Crystal record: InLuGe2O7 (C2/m)

InLuGe2O7 was derived from YScGe2O7 (C2) by replacing Y by In, then rearranging the Sc and In atoms into a pattern of space group C2, then replacing Sc by Lu.

Method
Structure relaxed by PBEsol in the program VASP. Also run on that structure: the hybrid HSE06 (VASP). Relaxed separately: the machine-learned potential MACE-MPA-0.

Computing times, on virtual CPUs of a shared AMD EPYC server
Method | k-points | One run
PBEsol (VASP) | 4×3×3 | 5.1 min on 4 CPUs
r2SCAN (VASP) | 4×3×3 | 9.3 min on 4 CPUs
revPBE0 (VASP) | 2×2×2 | 11 min on 16 CPUs
HSE06 (VASP) | 2×2×2 | 12 min on 16 CPUs
HSE06+BSE (VASP) | 4×4×4 | 67 min on 16 CPUs
MACE-MPA-0 | n/a | 1 s on 1 CPU
One run is the wall time to compute the 22-atom cell from scratch, at fixed geometry with those k-points, plus any analysis of its bands, orbitals and charges, which differs between methods. The time of a method with +BSE in its name includes its semilocal bands and screening, but not the run whose gap it borrows.

Optical values are for the mean permittivity over polarisations, from direct transitions, broadened by 0.1 eV or more, and lack excitons, local fields and phonons. They have a k-mesh of their own (6×4×4), which can leave them a few per cent off. For HSE06 they come from the transitions of PBEsol, all moved by the difference between the direct gaps, which can jump by a few tenths of an eV where that gap changes its k-point or its bands. The onset of absorption is not the band gap. In tests on known crystals, it was typically 23% too low in PBEsol and 8% too low in r2SCAN, but 9% too high with the hybrid HSE06. In tests on transparent crystals, the index at 589 nm was typically 11% too high in PBEsol and 6% too high in r2SCAN, and 3 or 4% off with the hybrid HSE06.

Structure
Monoclinic, C2/m (No. 12), with a = 10.783 Å, b = 8.919 Å, c = 6.734 Å, β = 116.0°
O 4i (0.2113, 0, 0.720), 4i (0.3668, 0, 0.470), 4i (0.1410, 0, 0.057), 8j (0.1055, 0.168, 0.354), 8j (0.3918, 0.161, 0.123)
Lu 4h (0, 0.306, 1/2)
In 4g (0, 0.193, 0)
Ge 4i (0.1990, 0, 0.448), 4i (0.2901, 0, 0.008)

Lu has 6 O at 2.18 to 2.30 Å; In has 6 O at 2.14 to 2.22 Å; Ge has 4 O at 1.74 to 1.78 Å.

Properties
Property | Method and value
Band gap (eV) | PBEsol gives 2.82, HSE06 gives 4.70
Formation energy (eV/atom) | PBEsol gives −2.198, MACE-MPA-0 gives −2.306
Volume per atom (Å³) | PBEsol gives 13.22, MACE-MPA-0 gives 13.57
Onset of strong absorption (10 per μm), in eV | PBEsol gives 4.25, HSE06 gives 5.72
Reflectance at 589 nm (%) | PBEsol gives 11.4, HSE06 gives 8.9
Refractive index at 589 nm | PBEsol gives 2.02, HSE06 gives 1.85

In PBEsol the gap is nearly direct; the valence edge is mainly O p. Excitons were added by the Bethe-Salpeter equation (HSE06+BSE, in VASP), on r2SCAN bands moved rigidly to the gap of HSE06. The equation's k-mesh and limited bands can put its refractive index 5% off, or 10% near the absorption edge. HSE06's gap is often 1 to 3 eV too narrow in a wide-gap crystal, and about 1 eV in a thin film, which puts the excitons too low by as much, and an index up to 15% too high. In HSE06+BSE, the mean refractive index at 589 nm is 1.88.

Stability
At 0 K, MACE-MPA-0 finds no imaginary vibration in a supercell of 44 atoms.